CdCuSb2 (Amm2)

CdCuSb2 was built from AuCuSb2 (Amm2) by replacing Au by Cd.

How was it computed?
Structure relaxed by r2SCAN in our DFT code. Relaxed separately: PBEsol (our DFT code).

Computing times, on virtual CPUs of a shared AMD EPYC server
Method | k-points | One run
r2SCAN (our DFT code) | 8×9×9 | 1.8 min on 1 CPU
PBEsol (our DFT code) | 8×9×9 | 68 s on 1 CPU
MS-PBEl (VASP) | 8×9×9 | not given
r2SCAN+SOC (our DFT code) | 8×9×9 | 3.5 min on 4 CPUs
HSE06 (our DFT code) | 7×7×7 | 89 s on 4 CPUs
HISS+SOC (our DFT code) | 7×7×7 | 4 min on 12 CPUs
One run is the wall time to compute the 4-atom cell from scratch, at fixed geometry with those k-points, plus any analysis of its bands, orbitals and charges, which differs between methods.

The plasma energy is the unscreened one, from the bands' slopes on the Fermi surface, which was sampled on a fine grid of its own, and not on the k-mesh. It is not the plasmon's energy, which is shifted by transitions between bands. Among metals that have been measured, Drude fits to optical data mostly come within 10% of such values for simple and noble metals. They are up to about 40% lower for transition metals and their compounds, and lower still for strongly correlated ones. The mean over directions is a root mean square. The product ρλ of resistivity and mean free path follows from the Fermi surface alone, which was sampled on a fine grid of its own, and not on the k-mesh. It assumes one mean free path λ for all electrons, and gives neither ρ nor λ by itself. The smaller it is, the less resistivity a thin film's or wire's surfaces add. As a guide to real films it is rough: among metals that have been measured, fits to resistivity against thickness match it for some, and are larger for most, at times tenfold. The mean over directions is a harmonic one.

Where are the atoms?
{"space_group": "Amm2 (No. 38)", "abc_angstrom": [4.574, 5.261, 8.372], "angles": [90, 90, 90], "sites": [["Cu", "2a", 0, 0, 0.0164], ["Sb", "2a", 0, 0, 0.6312], ["Sb", "2b", 0.5, 0, 0.1768], ["Cd", "2b", 0.5, 0, 0.839]]}

What does the calculation predict?
Method | Formation energy (eV/atom) | Volume per atom (Å³) | Drude plasma energy (mean over directions), in eV | Resistivity times mean free path, ρλ (mean over directions), in 10⁻¹⁶ Ω m²
r2SCAN | 0.136 | 25.18 | 6.52 | 13.8
PBEsol | 0.147 | 24.15 | 6.47 | 13.3

It has no band gap in r2SCAN. It has none in HSE06 or HISS+SOC either. Local-orbital LDA in the program SIESTA has no result, as it relaxes the parent to another structure.

What is known of its stability?
At 0 K, PBEsol finds an imaginary vibration in a supercell of 108 atoms, which may only come from too few k-points, though PBEsol in the program VASP finds no imaginary vibration at the zone centre. In r2SCAN it is unstable against its elements.